Orthorhombic PrFe2F8 from first principles

The starting structure is that of TbCd2F8 (I-4), with Tb replaced by Pr, and Cd replaced by Fe.

Method
VASP relaxed the atoms and the lattice in PBE+U, with PBE PAW potentials (F, Fe_pv, Pr_3), a 520 eV cutoff, Gaussian smearing of 0.05 eV, U = 5.3 eV on Fe d and 6×6×6 k-points along the computed cell's own vectors. r2SCAN was run once at that geometry, with no U, from the same starting spins. The spins are collinear and spin–orbit coupling is left out, so no moment has an orbital part. An atom's moment is the part within a sphere round it, so the atoms' moments needn't add up to the cell's. In a test, such moments on V to Ni lay typically 0.2 to 0.4 μB from measured ordered moments. In a test, a search of spin orders like the one below ended with antiparallel spins for three in four known antiferromagnets, and with parallel ones for seven in eight ferromagnets.

Computing times, on virtual CPUs of a shared server
Method | k-points | Work | Runs | Total CPU time
PBE+U (VASP) | 6×6×6 | 1 cell of 11 atoms, relaxed | 21 | 22 h
r2SCAN (VASP) | 6×6×6 | 1 cell of 11 atoms, fixed geometry | 1 | 5.1 h
A total includes any relaxation, mostly from another method's geometry, and further runs for band edges, spin states, other properties or references, whose cells and meshes can differ.

The 4f electrons of Pr are frozen in the core, as in Pr³⁺, so no computed moment includes theirs. By Hund's rules the free ion has 3.2 μB, from spin and orbit together, and a crystal's field can lower that. The PBE+U formation energy is against the pure elements, each relaxed by the same method but with no U on Fe. It includes the fitted corrections of Wang et al. (2021) that the Materials Project uses: −0.462 eV for each F and −2.256 eV for each Fe. In a test on known compounds, such values lay typically 0.05 eV per atom from measured enthalpies, and over 0.18 in one case of ten. It doesn't show whether the crystal is stable against other compounds.

Structure
The crystal is orthorhombic, Fmm2 (No. 42), with a = 7.067 Å, b = 7.088 Å, c = 11.894 Å. These and the sites are of the conventional cell, and the computed one has 11 atoms.

Element | Site | Position | Spin moment in PBE+U, without the 4f electrons of Pr (μB) | Spin moment in r2SCAN, without the 4f electrons of Pr (μB)
F | 8c | 0, 0.2038, 0.0802 | 0.08 | 0.09
F | 8d | 0.2908, 0, 0.4209 | −0.02 | −0.06
F | 8d | 0.2869, 0, 0.1794 | 0.05 | 0.03
F | 8c | 0, 0.1878, 0.3100 | 0.06 | 0.04
Fe | 4a | 0, 0, 0.1871 | 4.43 | 4.17
Fe | 4a | 0, 0, 0.8080 | −3.77 | −3.89
Pr | 4a | 0, 0, 0.4973 | 0.00 | 0.00

Results
Property | Method and value
Net spin moment of the 11-atom cell, without the 4f electrons of Pr | PBE+U gives 1.00 μB, r2SCAN gives 0.49 μB
Formation energy | PBE+U gives −3.250 eV/atom
Volume | PBE+U gives 13.54 Å³ per atom

In PBE+U the state given has antiparallel spins that don't cancel, and a gap at the computed k-points. Its spins started with sizes of 5 μB on Fe. The crystal was first relaxed from a start with parallel spins, and two other patterns of signs were then tried at that geometry. The lower lay 15 meV per atom of Fe below the first state, so it was relaxed in its turn and was taken further. The first had parallel spins, with a net moment of 9.00 μB for this cell. An order that wasn't tried may lie lower. While the symmetry was kept, the lowest of these states had partly filled d levels and no gap. So it was relaxed again with no symmetry, which lets the d orbitals fill otherwise. That lowered it by 34 meV per atom, and gave the structure and values here. The orders weren't compared again. Any distortions of under 0.02 Å were then averaged out. The crystal started in the space group I-4 and ended in Fmm2. That change may belong to this one state at 0 K, and need not be seen in a sample. r2SCAN reached another spin state than PBE+U did.